Relaxed structures from a DFT study of P on Li's site in LiTaO3 (R3c)

They can include metastable forms and reference structures, such as a clean host or a free molecule. Learned potentials proposed many of the starting structures, and made any amorphous part.

A periodic cell (Li15O48PTa16, charge +3, atomic moments summing to 0.7 μB), relaxed in HSE06:
80
Lattice="5.1374 -8.8982 0 -5.1374 -8.8982 0 -5.1374 -2.9661 -9.201" pbc="T T T"
Li -5.205 -11.855 -9.188
Li -2.541 -7.478 -9.188
Li -7.66 -7.359 -9.189
Ta -5.138 -14.83 -8.443
Ta -2.624 -10.433 -8.412
Ta -7.724 -10.312 -8.411
Ta -5.069 -5.955 -8.414
O -4.121 -16.134 -7.498
O -6.777 -15.057 -7.502
O -1.625 -15.04 -7.542
O -4.512 -13.293 -7.505
O -6.712 -11.684 -7.538
O -4.22 -10.582 -7.483
O -7.055 -8.85 -7.482
O -1.933 -8.866 -7.546
O -4.138 -7.261 -7.481
O -4.17 -19.46 -7.405
O -1.614 -11.679 -7.402
O -4.492 -4.448 -7.414
Li -2.563 -13.359 -6.91
Li -7.7 -13.339 -6.916
Li -0.011 -8.9 -6.907
Li -5.138 -8.901 -6.803
Ta -2.576 -16.313 -6.172
Ta -5.136 -11.876 -6.173
Ta -0.002 -11.87 -6.179
Ta -2.563 -7.414 -6.174
O -3.583 -17.589 -5.177
O -3.206 -14.788 -5.2
O -6.137 -13.181 -5.199
O -0.997 -13.18 -5.159
O -3.527 -12.104 -5.173
O -5.76 -10.33 -5.215
O -0.636 -10.338 -5.163
O -3.583 -8.724 -5.213
O -6.067 -7.638 -5.209
O -0.932 -7.624 -5.196
O -3.163 -5.898 -5.18
O -3.503 -3.172 -5.155
Li -2.595 -10.406 -4.712
Li -7.71 -10.347 -4.711
Li -5.103 -5.946 -4.708
Li 0.002 -5.935 -4.513
Ta -2.573 -13.437 -3.913
Ta -5.139 -8.901 -3.88
Ta -0.076 -8.857 -3.913
Ta -2.495 -4.409 -3.916
O -1.695 -17.995 -2.949
O -4.174 -13.608 -2.886
O 0.955 -13.513 -2.882
O -1.898 -11.869 -2.885
O -4.115 -10.264 -2.944
O 0.946 -10.215 -2.88
O 0.573 -7.371 -2.891
O -4.464 -7.331 -2.946
O -1.542 -5.705 -2.881
O -1.907 -2.902 -2.853
O -1.563 -14.692 -2.847
O -1.665 -9.097 -2.846
Li -5.109 -11.964 -2.341
Li 0.001 -11.867 -2.317
Li 2.468 -7.396 -2.342
Li -2.501 -7.34 -2.342
Ta 0.099 -14.698 -1.69
Ta -2.502 -10.539 -1.693
Ta 2.404 -10.366 -1.693
Ta 0 -5.936 -1.539
P -5.136 -8.899 -1.069
O -0.728 -16.49 -0.623
O -0.618 -13.331 -0.592
O -3.581 -11.673 -0.595
O 1.582 -11.665 -0.59
O -0.963 -10.593 -0.589
O -3.641 -8.92 -0.624
O 1.97 -8.85 -0.604
O -1.082 -7.246 -0.619
O -3.513 -6.167 -0.594
O 1.676 -6.211 -0.615
O -0.595 -4.331 -0.626
O -0.766 -1.288 -0.625

A periodic cell (Li15O48PTa16, charge +2), relaxed in HSE06:
80
Lattice="5.1374 -8.8982 0 -5.1374 -8.8982 0 -5.1374 -2.9661 -9.201" pbc="T T T"
Li -2.536 -16.262 -9.172
Li -5.195 -11.862 -9.172
Li -2.538 -7.465 -9.171
Ta -5.137 -14.828 -8.431
Ta -2.603 -10.437 -8.421
Ta -7.737 -10.328 -8.421
Ta -5.076 -5.936 -8.423
O -4.119 -16.135 -7.501
O -6.778 -15.058 -7.505
O -1.626 -15.041 -7.54
O -4.513 -13.292 -7.505
O -6.71 -11.683 -7.535
O -4.201 -10.585 -7.486
O -7.068 -8.866 -7.485
O -1.936 -8.866 -7.541
O -4.145 -7.243 -7.483
O -4.177 -19.462 -7.409
O -1.608 -11.685 -7.407
O -4.49 -4.442 -7.417
Li -5.14 -17.783 -6.897
Li -7.69 -13.354 -6.905
Li -2.58 -13.36 -6.9
Li -5.139 -8.901 -6.707
Ta -2.553 -16.325 -6.158
Ta -0.001 -11.87 -6.167
Ta -5.137 -11.848 -6.155
Ta -2.584 -7.429 -6.159
O -3.609 -17.595 -5.196
O -3.203 -14.796 -5.196
O -6.132 -13.173 -5.193
O -0.98 -13.197 -5.159
O -3.508 -12.123 -5.192
O -5.727 -10.338 -5.182
O -0.659 -10.345 -5.163
O -3.592 -8.691 -5.181
O -6.091 -7.663 -5.179
O -0.942 -7.622 -5.19
O -3.155 -5.871 -5.2
O -3.498 -3.15 -5.155
Li -2.651 -10.392 -4.687
Li -7.67 -10.304 -4.688
Li -5.086 -6.002 -4.686
Li 0.001 -5.934 -4.528
Ta -2.562 -13.431 -3.913
Ta -0.077 -8.868 -3.913
Ta -2.505 -4.404 -3.915
Ta -5.137 -8.898 -3.715
O -1.817 -18.028 -3.045
O -4.026 -10.353 -3.039
O -4.431 -7.209 -3.045
O -4.169 -13.61 -2.889
O 0.962 -13.473 -2.864
O -1.867 -11.895 -2.868
O 0.908 -10.228 -2.863
O 0.571 -7.375 -2.894
O -1.543 -5.701 -2.884
O -1.572 -14.698 -2.841
O -1.665 -9.087 -2.841
O -1.899 -2.909 -2.847
Li -5.096 -11.964 -2.345
Li 0.002 -11.867 -2.255
Li 2.462 -7.407 -2.345
Li -2.507 -7.33 -2.347
Ta 0.098 -14.695 -1.695
Ta -2.5 -10.54 -1.7
Ta 2.402 -10.367 -1.701
Ta 0 -5.936 -1.538
P -5.137 -8.899 -1.211
O -0.723 -16.483 -0.662
O -3.638 -8.929 -0.662
O -0.775 -1.287 -0.663
O -0.618 -13.331 -0.591
O -3.586 -11.68 -0.605
O 1.582 -11.665 -0.59
O -0.962 -10.591 -0.588
O 1.966 -8.843 -0.614
O -1.074 -7.248 -0.617
O -3.505 -6.169 -0.604
O 1.674 -6.204 -0.614
O -0.6 -4.338 -0.625

A periodic cell (Li15O48PTa16, charge +4), relaxed in DD-RSH-CAM:
80
Lattice="5.1374 -8.8982 0 -5.1374 -8.8982 0 -5.1374 -2.9661 -9.201" pbc="T T T"
Li -2.652 -16.266 -9.195
Li -7.658 -16.249 -9.19
Li -5.136 -11.926 -9.197
P -0.01 -11.848 -8.836
Ta -5.154 -14.814 -8.46
Ta -7.62 -10.353 -8.503
Ta -2.645 -10.287 -8.496
Ta -5.186 -6.01 -8.502
O -4.345 -19.657 -7.704
O -1.362 -11.695 -7.704
O -4.611 -4.192 -7.703
O -4.128 -16.096 -7.502
O -6.773 -15.053 -7.502
O -1.651 -15.047 -7.511
O -4.548 -13.28 -7.509
O -6.7 -11.668 -7.509
O -4.114 -10.626 -7.455
O -7.183 -8.908 -7.459
O -1.961 -8.825 -7.516
O -4.153 -7.115 -7.464
Li -5.166 -17.745 -6.959
Li -2.601 -13.362 -6.968
Li -7.681 -13.333 -6.957
Li -5.149 -8.885 -6.743
Ta -2.623 -16.302 -6.137
Ta -5.129 -11.889 -6.134
Ta -2.565 -7.362 -6.134
Ta -0.014 -11.85 -5.997
O -3.653 -17.59 -5.189
O -0.987 -13.184 -5.161
O -3.501 -12.128 -5.181
O -5.728 -10.322 -5.238
O -0.684 -10.335 -5.166
O -3.609 -8.661 -5.232
O -6.112 -7.655 -5.232
O -3.167 -5.823 -5.191
O -3.509 -3.121 -5.158
O -3.196 -14.792 -5.142
O -6.151 -13.132 -5.142
O -0.974 -7.619 -5.138
Li -2.53 -19.181 -4.611
Li -5.151 -14.816 -4.628
Li -2.682 -10.362 -4.612
Li -5.105 -6.004 -4.601
Ta -5.155 -8.884 -3.887
Ta -2.579 -13.398 -3.832
Ta -0.068 -8.857 -3.832
Ta -2.536 -4.399 -3.828
O -1.658 -18.013 -2.956
O -4.127 -10.187 -2.954
O -4.532 -7.34 -2.957
O -4.203 -13.586 -2.863
O 0.573 -7.35 -2.864
O -1.553 -5.705 -2.86
O -1.581 -14.666 -2.816
O 0.961 -13.584 -2.839
O -2.001 -11.827 -2.841
O 1 -10.135 -2.838
O -1.667 -9.084 -2.819
O -1.93 -2.895 -2.821
Li -2.619 -16.337 -2.452
Li -5.101 -11.857 -2.467
Li -2.601 -7.352 -2.482
Li -0.012 -11.851 -2.215
Ta 0.082 -14.823 -1.601
Ta -2.629 -10.452 -1.611
Ta 2.509 -10.282 -1.604
Ta -0.012 -5.918 -1.596
O -0.572 -13.355 -0.581
O -3.653 -11.684 -0.624
O 1.579 -11.577 -0.575
O -1.04 -10.605 -0.577
O 1.953 -8.768 -0.632
O -1.035 -7.256 -0.598
O -3.469 -6.183 -0.624
O 1.654 -6.134 -0.595
O -0.659 -4.357 -0.602
O -0.705 -16.47 -0.456
O -3.672 -8.934 -0.455
O -0.8 -1.239 -0.455

A periodic cell (Li15O48PTa16, charge +3, atomic moments summing to 0.7 μB), relaxed in DD-RSH-CAM:
80
Lattice="5.1374 -8.8982 0 -5.1374 -8.8982 0 -5.1374 -2.9661 -9.201" pbc="T T T"
Li -5.217 -11.856 -9.192
Li -2.533 -7.488 -9.193
Li -7.656 -7.349 -9.194
Ta -5.139 -14.83 -8.44
Ta -2.627 -10.438 -8.396
Ta -7.728 -10.306 -8.396
Ta -5.063 -5.955 -8.399
O -1.949 -8.871 -7.551
O -4.11 -16.115 -7.499
O -6.765 -15.076 -7.502
O -1.614 -15.051 -7.547
O -4.535 -13.294 -7.504
O -6.707 -11.669 -7.544
O -4.214 -10.596 -7.481
O -7.071 -8.85 -7.48
O -4.128 -7.247 -7.481
O -4.161 -19.472 -7.398
O -1.61 -11.666 -7.395
O -4.506 -4.452 -7.404
Li -2.563 -13.36 -6.917
Li -7.699 -13.338 -6.922
Li -0.011 -8.901 -6.914
Li -5.138 -8.9 -6.804
Ta -2.573 -16.317 -6.162
Ta -5.135 -11.871 -6.162
Ta -0.001 -11.87 -6.162
Ta -2.567 -7.415 -6.164
O -3.591 -17.572 -5.179
O -3.186 -14.787 -5.2
O -6.148 -13.164 -5.198
O -1.002 -13.165 -5.151
O -3.537 -12.119 -5.175
O -5.747 -10.332 -5.219
O -0.621 -10.342 -5.156
O -3.588 -8.712 -5.217
O -6.075 -7.647 -5.212
O -0.942 -7.641 -5.195
O -3.144 -5.898 -5.182
O -3.513 -3.184 -5.147
Li -2.596 -10.409 -4.726
Li -7.713 -10.344 -4.724
Li -5.099 -5.946 -4.721
Li 0.002 -5.935 -4.519
Ta -2.57 -13.443 -3.906
Ta -5.139 -8.9 -3.871
Ta -0.082 -8.856 -3.907
Ta -2.491 -4.404 -3.908
O -1.694 -18.01 -2.957
O -4.103 -10.256 -2.954
O -4.475 -7.326 -2.955
O -4.167 -13.621 -2.891
O 0.966 -13.526 -2.881
O -1.917 -11.873 -2.883
O 0.952 -10.197 -2.878
O 0.56 -7.37 -2.896
O -1.533 -5.692 -2.886
O -1.557 -14.68 -2.842
O -1.657 -9.109 -2.842
O -1.922 -2.904 -2.846
Li 2.464 -7.394 -2.351
Li -2.495 -7.337 -2.351
Li -5.109 -11.968 -2.35
Li 0 -11.866 -2.33
Ta 0.115 -14.695 -1.689
Ta -2.506 -10.554 -1.692
Ta 2.393 -10.355 -1.692
Ta 0 -5.935 -1.528
P -5.136 -8.9 -1.052
O -0.719 -16.495 -0.632
O -0.597 -13.337 -0.596
O -3.593 -11.663 -0.597
O 1.576 -11.644 -0.593
O -0.979 -10.608 -0.592
O -3.649 -8.926 -0.632
O 1.983 -8.844 -0.605
O -1.088 -7.228 -0.618
O -3.515 -6.183 -0.595
O 1.665 -6.225 -0.615
O -0.577 -4.334 -0.626
O -0.768 -1.277 -0.633

A periodic cell (Li15O48PTa16, charge +2), relaxed in DD-RSH-CAM:
80
Lattice="5.1374 -8.8982 0 -5.1374 -8.8982 0 -5.1374 -2.9661 -9.201" pbc="T T T"
Li -2.53 -16.248 -9.177
Li -5.211 -11.863 -9.175
Li -2.529 -7.478 -9.175
Ta -5.137 -14.829 -8.429
Ta -2.606 -10.444 -8.415
Ta -7.742 -10.322 -8.415
Ta -5.068 -5.934 -8.417
O -4.11 -16.116 -7.507
O -6.765 -15.075 -7.51
O -1.612 -15.054 -7.545
O -4.534 -13.295 -7.509
O -6.706 -11.665 -7.541
O -4.195 -10.599 -7.483
O -7.083 -8.866 -7.483
O -1.954 -8.872 -7.545
O -4.136 -7.229 -7.482
O -4.166 -19.474 -7.399
O -1.606 -11.67 -7.396
O -4.505 -4.447 -7.406
Li -5.139 -17.782 -6.906
Li -7.689 -13.355 -6.913
Li -2.582 -13.361 -6.908
Li -5.139 -8.901 -6.696
Ta -2.582 -7.424 -6.151
Ta -2.557 -16.325 -6.149
Ta -5.136 -11.852 -6.147
Ta -0.001 -11.87 -6.148
O -3.615 -17.577 -5.197
O -3.184 -14.793 -5.196
O -6.144 -13.159 -5.193
O -0.987 -13.182 -5.15
O -3.519 -12.137 -5.193
O -5.717 -10.345 -5.189
O -0.642 -10.347 -5.155
O -3.591 -8.679 -5.187
O -6.102 -7.667 -5.185
O -0.948 -7.64 -5.19
O -3.137 -5.874 -5.201
O -3.507 -3.162 -5.145
Li -2.659 -10.395 -4.693
Li -7.668 -10.295 -4.694
Li -5.079 -6.007 -4.691
Li 0.001 -5.934 -4.53
Ta -2.56 -13.437 -3.903
Ta -0.081 -8.866 -3.903
Ta -2.502 -4.401 -3.904
Ta -5.137 -8.898 -3.708
O -1.804 -18.039 -3.052
O -4.446 -7.214 -3.052
O -4.022 -10.337 -3.045
O -4.163 -13.62 -2.896
O 0.97 -13.488 -2.858
O -1.886 -11.895 -2.861
O 0.917 -10.212 -2.856
O 0.559 -7.374 -2.9
O -1.537 -5.691 -2.891
O -1.567 -14.683 -2.837
O -1.655 -9.099 -2.837
O -1.915 -2.911 -2.841
Li -5.097 -11.968 -2.354
Li 2.458 -7.405 -2.355
Li -2.502 -7.328 -2.357
Li 0.001 -11.867 -2.268
Ta 0.109 -14.701 -1.689
Ta -2.508 -10.546 -1.694
Ta 2.401 -10.355 -1.695
Ta 0 -5.935 -1.532
P -5.137 -8.899 -1.197
O -0.714 -16.478 -0.673
O -3.638 -8.939 -0.674
O -0.783 -1.282 -0.675
O -0.599 -13.335 -0.597
O -3.592 -11.671 -0.607
O 1.575 -11.646 -0.594
O -0.975 -10.606 -0.592
O 1.977 -8.841 -0.615
O -1.079 -7.228 -0.62
O -3.509 -6.181 -0.606
O 1.66 -6.218 -0.617
O -0.581 -4.343 -0.628
